Relaxed structures: ZnSnO3

In ZnSnO3, one Sn atom in 8 was replaced by Al or Sb. All runs used one cell of 40 atoms, in which the atoms and the lattice relaxed.

Al substituting for Sn in ZnSnO3 (R3c), 1 in 8, spin-polarized, relaxed in r2SCAN:
{"group": "R3", "cell": {"a": 10.453, "c": 13.95}, "sites": [["Al", "3a", 0, 0, 0.9994], ["O", "9b", 0.0108, 0.8342, 0.4274], ["O", "9b", 0.016, 0.6772, 0.928], ["O", "9b", 0.0188, 0.3382, 0.4308], ["O", "9b", 0.0224, 0.1706, 0.9334], ["O", "9b", 0.1514, 0.1387, 0.0924], ["O", "9b", 0.155, 0.0043, 0.5963], ["O", "9b", 0.1618, 0.6798, 0.4293], ["O", "9b", 0.1621, 0.4833, 0.9276], ["Sn", "3a", 0, 0, 0.4973], ["Sn", "9b", 0.0019, 0.5016, 0.499], ["Sn", "9b", 0.0023, 0.5017, 0.9993], ["Zn", "3a", 0, 0, 0.2036], ["Zn", "3a", 0, 0, 0.7143], ["Zn", "9b", 0.011, 0.505, 0.7142], ["Zn", "9b", 0.1669, 0.3406, 0.5545]]}

Al substituting for Sn in ZnSnO3 (R3c), 1 in 8, spin-polarized, relaxed in PBE:
{"group": "R3", "cell": {"a": 10.593, "c": 14.134}, "sites": [["Al", "3a", 0, 0, 0.9997], ["O", "9b", 0.0107, 0.834, 0.4271], ["O", "9b", 0.0158, 0.6774, 0.9279], ["O", "9b", 0.0188, 0.3379, 0.4309], ["O", "9b", 0.0223, 0.1702, 0.9334], ["O", "9b", 0.1513, 0.1387, 0.0921], ["O", "9b", 0.1546, 0.0039, 0.5962], ["O", "9b", 0.162, 0.483, 0.9276], ["O", "9b", 0.1622, 0.68, 0.4293], ["Sn", "3a", 0, 0, 0.4965], ["Sn", "9b", 0.0017, 0.5016, 0.4987], ["Sn", "9b", 0.0023, 0.5018, 0.999], ["Zn", "3a", 0, 0, 0.2046], ["Zn", "3a", 0, 0, 0.7142], ["Zn", "9b", 0.0112, 0.505, 0.7147], ["Zn", "9b", 0.1669, 0.3411, 0.5553]]}

Sb substituting for Sn in ZnSnO3 (R3c), 1 in 8, relaxed in r2SCAN:
{"group": "R3", "cell": {"a": 10.573, "c": 14.07}, "sites": [["O", "9b", 0.0158, 0.1731, 0.9297], ["O", "9b", 0.0179, 0.3395, 0.4292], ["O", "9b", 0.0187, 0.84, 0.4286], ["O", "9b", 0.0187, 0.6786, 0.9281], ["O", "9b", 0.1522, 0.148, 0.0931], ["O", "9b", 0.1544, 0.0047, 0.5955], ["O", "9b", 0.1603, 0.4807, 0.9291], ["O", "9b", 0.1608, 0.6786, 0.4289], ["Sb", "3a", 0, 0, 0.0004], ["Sn", "3a", 0, 0, 0.4991], ["Sn", "9b", 0.1665, 0.833, 0.8312], ["Sn", "9b", 0.1673, 0.3346, 0.3316], ["Zn", "3a", 0, 0, 0.2244], ["Zn", "3a", 0, 0, 0.7165], ["Zn", "9b", 0.0005, 0.5013, 0.2152], ["Zn", "9b", 0.1681, 0.3368, 0.0501]]}
